Relaxed structures: InGaN2

The amount of C in strained InGaN2 was varied, by putting it in place of one N atom (next to 4 Ga) in cells of 32 and 8 atoms. In each cell the atoms and the lattice normal to the strained plane relaxed.

C substituting for N (next to 4 Ga) in InGaN2 (P3m1), under +2.4% of biaxial strain in the (0001) plane (on the ordered crystal's own axes), 6.25% C, spin-polarized, relaxed in PBEsol (VASP):
{"group": "P3m1", "cell": {"a": 6.869, "c": 10.886}, "sites": [["C", "1c", "2/3", "1/3", 0.5575], ["Ga", "1a", 0, 0, 0.5098], ["Ga", "1c", "2/3", "1/3", 0.7384], ["Ga", "3d", 0.1676, 0.3352, 0.7384], ["Ga", "3d", 0.5011, 0.0021, 0.5079], ["In", "1a", 0, 0, 0.9889], ["In", "1c", "2/3", "1/3", 0.2623], ["In", "3d", 0.0001, 0.5001, 0.9919], ["In", "3d", 0.166, 0.332, 0.2597], ["N", "1a", 0, 0, 0.3311], ["N", "1a", 0, 0, 0.7888], ["N", "1c", "2/3", "1/3", 0.0636], ["N", "3d", 0.0025, 0.5012, 0.7927], ["N", "3d", 0.0028, 0.5014, 0.3284], ["N", "3d", 0.166, 0.3319, 0.0621], ["N", "3d", 0.1672, 0.3345, 0.5587]]}

C substituting for N (next to 4 Ga) in InGaN2 (P3m1), under +2.4% of biaxial strain in the (0001) plane (on the ordered crystal's own axes), 25% C, relaxed in PBEsol (VASP):
8
Lattice="1.7173 2.9745 0 1.7173 -2.9745 0 0 0 -11.051" pbc="T T T"
In 1.717 0.991 -10.966
N 1.717 0.991 -8.806
Ga 0 0 -8.191
C 0 0 -6.191
Ga 1.717 0.991 -5.556
N 1.717 0.991 -3.603
In 0 0 -2.848
N 0 0 -0.696
